Hg4S3Se (Pmn21)

The starting structure is a calculated one from the Alexandria database (agm003556619).

Method
Structure relaxed by PBEsol in our DFT code. Also run on that structure: the hybrid HSE06 (VASP). Relaxed separately: the machine-learned potential PET-OMat-S.

Computing times, on virtual CPUs of a shared AMD EPYC server
Method | k-points | One run
PBEsol (our DFT code) | 3×4×4 | 80 s on 1 CPU
r2SCAN (our DFT code) | 3×4×4 | 75 s on 1 CPU
TASK (GPAW) | 3×4×4 | not given
M06-2X (VASP) | 2×2×2 | not given
HSE06 (VASP) | 2×2×2 | not given
PET-OMat-S | n/a | under 1 s on 1 CPU
One run is the wall time to compute the 16-atom cell from scratch, at fixed geometry with those k-points, plus any analysis of its bands, orbitals and charges, which differs between methods.

Spin-orbit coupling is left out of the properties listed below, though the crystal holds Hg. The formation energy's elemental references include the S8 molecule.

Structure
data_Hg4S3Se
_symmetry_space_group_name_H-M 'Pmn21'
_symmetry_Int_Tables_number 31
_cell_length_a 8.403
_cell_length_b 7.275
_cell_length_c 6.857
_cell_angle_alpha 90
_cell_angle_beta 90
_cell_angle_gamma 90
loop_
_atom_site_label
_atom_site_fract_x
_atom_site_fract_y
_atom_site_fract_z
S1 0 0.1708 0.8882
S2 0.2511 0.334 0.3896
Se1 0 0.8348 0.388
Hg1 0 0.838 0.9996
Hg2 0 0.1783 0.5157
Hg3 0.2438 0.3378 0.0177

Stability
At 0 K, PBEsol finds no imaginary vibration at the zone centre.

Properties
Property | Method and value
Band gap (eV) | PBEsol gives 0.00, HSE06 gives 0.37
Formation energy (eV/atom) | PBEsol gives −0.198, PET-OMat-S gives −0.139
Volume per atom (Å³) | PBEsol gives 26.20, PET-OMat-S gives 27.93
Bulk modulus (GPa) | PBEsol gives 57, PET-OMat-S gives 47
Shear modulus (GPa) | PBEsol gives 15, PET-OMat-S gives 15
Debye temperature from elasticity (K) | PBEsol gives 158, PET-OMat-S gives 160

It has no band gap in PBEsol. M06-2X typically makes a semiconductor's gap 2.3 eV too wide. The hybrid M06-2X in the program VASP disagrees on the band gap, giving 2.77 eV.